Relaxed structures: TiTaAl6

In TiTaAl6, one Al atom in 24 (next to 8 Al and 4 Ta) was replaced by Ga, Sn or Pb. All runs used one cell of 32 atoms, in which the atoms and the lattice relaxed.

TiTaAl6 (P4/mmm), relaxed in PBE (VASP):
{"group": "P4/mmm", "cell": {"a": 3.847, "c": 8.617}, "sites": [["Al", "1b", 0, 0, 0.5], ["Al", "1c", 0.5, 0.5, 0], ["Al", "4i", 0, 0.5, 0.2514], ["Ta", "1a", 0, 0, 0], ["Ti", "1d", 0.5, 0.5, 0.5]]}

Ga substituting for Al (next to 8 Al and 4 Ta) in TiTaAl6 (P4/mmm), 1 in 24, relaxed in PBE (VASP):
{"group": "I4/mmm", "cell": {"a": 7.689, "c": 17.262}, "sites": [["Al", "2a", 0, 0, 0], ["Al", "4c", 0, 0.5, 0], ["Al", "8f", 0.25, 0.25, 0.25], ["Al", "16n", 0, 0.2498, 0.1256], ["Al", "16n", 0, 0.2505, 0.3737], ["Ga", "2b", 0, 0, 0.5], ["Ta", "8h", 0.2491, 0.2491, 0.5], ["Ti", "4d", 0, 0.5, 0.25], ["Ti", "4e", 0, 0, 0.2498]]}

Sn substituting for Al (next to 8 Al and 4 Ta) in TiTaAl6 (P4/mmm), 1 in 24, relaxed in PBE (VASP):
{"group": "I4/mmm", "cell": {"a": 7.739, "c": 17.295}, "sites": [["Al", "2a", 0, 0, 0], ["Al", "4c", 0, 0.5, 0], ["Al", "8f", 0.25, 0.25, 0.25], ["Al", "16n", 0, 0.2484, 0.1261], ["Al", "16n", 0, 0.2542, 0.3716], ["Sn", "2b", 0, 0, 0.5], ["Ta", "8h", 0.2461, 0.2461, 0], ["Ti", "4d", 0, 0.5, 0.25], ["Ti", "4e", 0, 0, 0.2504]]}

Pb substituting for Al (next to 8 Al and 4 Ta) in TiTaAl6 (P4/mmm), 1 in 24, relaxed in PBE (VASP):
{"group": "I4/mmm", "cell": {"a": 7.761, "c": 17.33}, "sites": [["Al", "2b", 0, 0, 0.5], ["Al", "4c", 0, 0.5, 0], ["Al", "8f", 0.25, 0.25, 0.25], ["Al", "16n", 0, 0.2478, 0.3737], ["Al", "16n", 0, 0.2563, 0.1292], ["Pb", "2a", 0, 0, 0], ["Ta", "8h", 0.2437, 0.2437, 0.5], ["Ti", "4d", 0, 0.5, 0.25], ["Ti", "4e", 0, 0, 0.2492]]}
